Computed properties of Ga2Al2NP3 (Pm)

The starting structure is that of AlP (F-43m), with 1/4 of the P replaced by N and 1/2 of the Al replaced by Ga in one ordered arrangement.

Method
PBE: plane-wave DFT (VASP), gave the structure
PET-OMAD-S: machine-learned potential, relaxed for itself

Computing times, on virtual CPUs of a shared server
Method | k-points | One run
PBE (VASP) | 4×7×4 | 3 min on 1 CPU
PET-OMAD-S | n/a | under 1 s on 1 CPU
One run is the wall time to compute the 8-atom cell from scratch, at fixed geometry with those k-points, plus any analysis of its bands, orbitals and charges, which differs between methods.

The formation energy's elemental references include orthorhombic P.

Structure
The crystal is monoclinic, Pm (No. 6), with a = 6.430 Å, b = 3.744 Å, c = 6.452 Å, β = 109.2°. Its sites are N 1b (0.368, 1/2, 0.626); Al 1a (0.995, 0, 0.998), 1b (0.046, 1/2, 0.519); P 1b (0.874, 1/2, 0.131), 1a (0.373, 0, 0.122), 1a (0.878, 0, 0.621); Ga 1b (0.485, 1/2, 0.964), 1a (0.482, 0, 0.517).

Properties
Property | PBE | PET-OMAD-S
Formation energy (eV/atom) | −0.408 | −0.411
Volume per atom (Å³) | 18.34 | 17.77
Bulk modulus (GPa) | 87 | 92
Highest TO phonon at Γ (cm⁻¹) | 557 | 569

It has no band gap in PBE. The tight-binding model GFN1-xTB disagrees on the volume per atom, giving 19.73 Å³.

Stability
At 0 K, PBE finds no imaginary vibration at the zone centre.